Tetragonal Fe6CoSi from first principles

The starting structure is a calculated one from the Open Quantum Materials Database.

PBEsol: plane-wave DFT (VASP), gave the structure
SevenNet-0: machine-learned potential, relaxed for itself
r2SCAN: meta-GGA DFT (GPAW), at the PBEsol geometry

Computing times, on virtual CPUs of a shared Intel Xeon server
Method | k-points | One run
PBEsol (VASP) | 9×9×6 | not given
r2SCAN (GPAW) | 9×9×6 | 3.6 min on 8 CPUs
OFR2 (VASP) | 9×9×6 | not given
SevenNet-0 | n/a | under 1 s on 1 CPU
PBEsol+DMFT (w2dynamics) | 10×10×8 | not given
One run is the wall time to compute the 8-atom cell from scratch, at fixed geometry with those k-points, plus any analysis of its bands, orbitals and charges, which differs between methods. DMFT's k-points and times are for primitive cells, which can have fewer atoms, and one run covers its bands and all the iterations of its loop.

The density of states is a broadened average over interpolated bands, and can be 20% or more from the value at the Fermi level itself. The spins were started parallel, and another order may lie lower.

The crystal is tetragonal (P4/mmm). Its primitive cell in extended XYZ format, in Å:
8
Lattice="0 -2.7866 2.7866 0 2.7866 2.7866 -5.5481 0 0" pbc="T T T"
Si 0 0 2.787
Fe 0 0 0
Fe -2.774 0 2.787
Fe -1.387 1.393 1.393
Fe -4.161 1.393 1.393
Fe -1.387 -1.393 1.393
Fe -4.161 -1.393 1.393
Co -2.774 0 0

Property | PBEsol | SevenNet-0 | r2SCAN
Formation energy (eV/atom) | −0.179 | −0.184 | n/a
Spin moment per atom (μB) | 1.75 | n/a | 2.04
Volume per atom (Å³) | 10.77 | 11.30 | n/a
Bulk modulus (GPa) | n/a | 105 | n/a
Density of states at E_F (states/eV per atom) | 0.73 | n/a | 0.67

It has no band gap in PBEsol, and the states at the Fermi level are mainly Fe d. Dynamical mean-field theory (PBEsol+DMFT in w2dynamics; U = 7.3 eV and J = 0.88 eV on Co d; U = 6.6 eV and J = 0.82 eV on Fe d) describes the paramagnet at 600 K. Such results depend on U and J. The paramagnet is a bad metal, in which d electrons of Fe scatter too strongly to form quasiparticles, so it has no mass enhancement. It has unscreened d moments of up to 2.1 μB.

At 0 K, SevenNet-0 finds it unstable, with imaginary vibration in a supercell of 64 atoms (down to 93i cm⁻¹).